Relaxed structures: Hf3Co2Zn3

One point defect at a time was put into Hf3Co2Zn3: Co vacancy; Zn vacancy; N interstitial. The perfect cell has 24 atoms. Its lattice was held, and the atoms relaxed.

Hf3Co2Zn3 (P31m), relaxed in r2SCAN:
{"group": "P31m", "cell": {"a": 6.751, "c": 3.246}, "sites": [["Co", "2b", "1/3", "2/3", 0.5005], ["Hf", "3c", 0, 0.4222, 0.9997], ["Zn", "3c", 0, 0.7722, 0.4999]]}

Hf3Co2Zn3 (P31m), relaxed in PBEsol:
{"group": "P31m", "cell": {"a": 6.698, "c": 3.239}, "sites": [["Co", "2b", "1/3", "2/3", 0.4995], ["Hf", "3c", 0, 0.5782, 0.0002], ["Zn", "3c", 0, 0.2278, 0.5002]]}

A neutral Co vacancy in Hf3Co2Zn3 (P31m), 24-atom cell, relaxed in r2SCAN:
{"group": "R3", "cell": {"a": 11.694, "c": 9.737}, "sites": [["Co", "3a", 0, 0, 0.5088], ["Co", "3a", 0, 0, 0.8234], ["Co", "9b", 0.0047, 0.3374, 0.8335], ["Hf", "9b", 0.0486, 0.1872, 0.3366], ["Hf", "9b", 0.0512, 0.1874, 0.9976], ["Hf", "9b", 0.0533, 0.1976, 0.666], ["Zn", "9b", 0.1494, 0.743, 0.1661], ["Zn", "9b", 0.1501, 0.7419, 0.8352], ["Zn", "9b", 0.1545, 0.745, 0.4987]]}

A neutral Co vacancy in Hf3Co2Zn3 (P31m), 24-atom cell, relaxed in PBEsol:
{"group": "R3", "cell": {"a": 11.601, "c": 9.717}, "sites": [["Co", "3a", 0, 0, 0.508], ["Co", "3a", 0, 0, 0.8242], ["Co", "9b", 0.0046, 0.3371, 0.8334], ["Hf", "9b", 0.0491, 0.1877, 0.3362], ["Hf", "9b", 0.0517, 0.1878, 0.9981], ["Hf", "9b", 0.0537, 0.1977, 0.6659], ["Zn", "9b", 0.1498, 0.7431, 0.1665], ["Zn", "9b", 0.1501, 0.7419, 0.8355], ["Zn", "9b", 0.1545, 0.745, 0.4981]]}

A neutral Zn vacancy in Hf3Co2Zn3 (P31m), 24-atom cell, relaxed in r2SCAN:
23
Lattice="-6.7513 0 -3.2458 3.3756 5.8468 -3.2458 3.3756 -5.8468 -3.2458" pbc="T T T"
Zn 0.754 -1.326 -8.117
Zn 0.754 1.326 -8.117
Zn -1.55 0 -7.981
Hf -1.432 -2.498 -6.497
Hf 2.836 0 -6.499
Hf -1.432 2.498 -6.497
Zn -1.53 0 -5.009
Co 3.372 -1.965 -4.897
Co -3.353 -1.947 -4.867
Co -3.353 1.947 -4.867
Co 3.372 1.965 -4.897
Co -0.033 -3.888 -4.842
Zn 0.77 -1.34 -4.843
Zn 0.77 1.34 -4.843
Co -0.033 3.888 -4.842
Hf 1.959 -3.407 -3.249
Hf -1.416 -2.448 -3.24
Hf -3.919 0 -3.238
Hf 2.84 0 -3.24
Hf -1.416 2.448 -3.24
Hf 1.959 3.407 -3.249
Zn 0.809 -1.336 -1.643
Zn 0.809 1.336 -1.643

A neutral Zn vacancy in Hf3Co2Zn3 (P31m), 24-atom cell, relaxed in PBEsol:
23
Lattice="-6.6978 0 -3.239 3.3489 5.8005 -3.239 3.3489 -5.8005 -3.239" pbc="T T T"
Zn 0.752 -1.317 -8.08
Zn 0.752 1.317 -8.08
Zn -1.535 0 -7.973
Hf -1.427 -2.48 -6.483
Hf 2.832 0 -6.487
Hf -1.427 2.48 -6.483
Zn -1.52 0 -4.993
Co 3.346 -1.954 -4.89
Co -3.332 -1.933 -4.857
Zn 0.77 -1.331 -4.855
Zn 0.77 1.331 -4.855
Co -3.332 1.933 -4.857
Co 3.346 1.954 -4.89
Co -0.036 -3.847 -4.829
Co -0.036 3.847 -4.829
Hf 1.948 -3.386 -3.243
Hf -1.404 -2.406 -3.231
Hf -3.882 0 -3.227
Hf 2.81 0 -3.239
Hf -1.404 2.406 -3.231
Hf 1.948 3.386 -3.243
Zn 0.793 -1.315 -1.637
Zn 0.793 1.315 -1.637

A neutral N interstitial in Hf3Co2Zn3 (P31m), 24-atom cell, relaxed in r2SCAN:
25
Lattice="-6.7513 0 -3.2458 3.3756 5.8468 -3.2458 3.3756 -5.8468 -3.2458" pbc="T T T"
Hf -1.384 -2.139 -6.454
N -1.6 0.007 -6.468
Hf 2.838 0.007 -6.527
Hf -1.384 2.153 -6.454
Zn 5.333 0.007 -5.23
Zn -2.504 -4.438 -4.981
Zn -2.504 4.453 -4.981
Co 0.027 -3.838 -4.86
Co 3.414 -1.933 -4.949
Co 3.414 1.947 -4.949
Co 0.027 3.853 -4.86
Zn 0.863 -1.286 -4.754
Zn 0.863 1.301 -4.754
Co -3.402 -2 -4.707
Co -3.402 2.014 -4.707
Zn -1.435 0.007 -4.464
Hf 2.024 -3.295 -3.249
Hf -1.398 -2.517 -3.202
Hf -3.869 0.007 -3.186
Hf 3.036 0.007 -3.186
Hf -1.398 2.532 -3.202
Hf 2.024 3.309 -3.249
Zn 0.841 -1.361 -1.56
Zn -1.47 0.007 -1.595
Zn 0.841 1.376 -1.56

A neutral N interstitial in Hf3Co2Zn3 (P31m), 24-atom cell, relaxed in PBEsol:
25
Lattice="-6.6978 0 -3.239 3.3489 5.8005 -3.239 3.3489 -5.8005 -3.239" pbc="T T T"
N -1.567 0.007 -6.45
Hf 2.817 0.007 -6.512
Hf -1.374 -2.132 -6.44
Hf -1.374 2.146 -6.44
Zn 5.289 0.007 -5.217
Zn -2.49 -4.41 -4.965
Zn -2.49 4.424 -4.965
Co 0.029 -3.812 -4.852
Co 3.39 -1.916 -4.927
Co 3.39 1.93 -4.927
Co 0.029 3.826 -4.852
Co -3.373 -1.98 -4.708
Zn 0.854 -1.278 -4.748
Zn 0.854 1.293 -4.748
Co -3.373 1.994 -4.708
Zn -1.423 0.007 -4.448
Hf 2.007 -3.275 -3.242
Hf -1.386 -2.501 -3.197
Hf -3.844 0.007 -3.183
Hf 3.009 0.007 -3.178
Hf -1.386 2.515 -3.197
Hf 2.007 3.289 -3.242
Zn 0.832 -1.349 -1.559
Zn -1.462 0.007 -1.597
Zn 0.832 1.363 -1.559
